Monoclinic Ba3Pd2Cu2 from first principles

The starting structure is a calculated one from the Alexandria database (agm005557397).

Method
Our DFT code relaxed the cell in r2SCAN, with our DFT code's soft PAW datasets, plane waves to 500 eV, Gaussian smearing of 0.1 eV. A copy was also relaxed with PBEsol (our DFT code) and the machine-learned potential PET-OMat-S.

Computing times, on virtual CPUs of a shared AMD EPYC server
Method | k-points | One run
r2SCAN (our DFT code) | 9×9×5 | 2.4 min on 1 CPU
r2SCAN (VASP) | 9×9×5 | not given
PBEsol (our DFT code) | 9×9×5 | 88 s on 1 CPU
r2SCAN+SOC (our DFT code) | 9×9×5 | 1.7 min on 4 CPUs
HSE06 (our DFT code) | 9×9×5 | 2 min on 12 CPUs
HISS (our DFT code) | 9×9×5 | 1.8 min on 12 CPUs
PET-OMat-S | n/a | under 1 s on 1 CPU
One run is the wall time to compute the 7-atom cell from scratch, at fixed geometry with those k-points, plus any analysis of its bands, orbitals and charges, which differs between methods.

The density of states is a broadened average over interpolated bands, and can be 20% or more from the value at the Fermi level itself.

Structure
The crystal is monoclinic, C2/m (No. 12), with a = 11.742 Å, b = 4.437 Å, c = 8.352 Å, β = 114.3°. Its sites are Cu 4i (0.3000, 0, 0.059); Pd 4i (0.5145, 0, 0.328); Ba 2a (0, 0, 0), 4i (0.1754, 0, 0.637).

Stability
At 0 K, PBEsol finds no imaginary vibration at the zone centre.

Properties
Formation energy (eV/atom): r2SCAN gives −0.320, PBEsol gives −0.264, PET-OMat-S gives −0.300
Volume per atom (Å³): r2SCAN gives 28.33, PBEsol gives 26.80, PET-OMat-S gives 29.03
Bulk modulus (GPa): PBEsol gives 37, PET-OMat-S gives 32
Density of states at E_F (states/eV per atom): r2SCAN gives 0.36, PBEsol gives 0.43
Shear modulus (GPa): PBEsol gives 17, PET-OMat-S gives 14
Debye temperature from elasticity (K): PBEsol gives 176, PET-OMat-S gives 165
Highest phonon at Γ (cm⁻¹): PBEsol gives 171, PET-OMat-S gives 147

It has no band gap in r2SCAN. It has none in HSE06 or HISS either.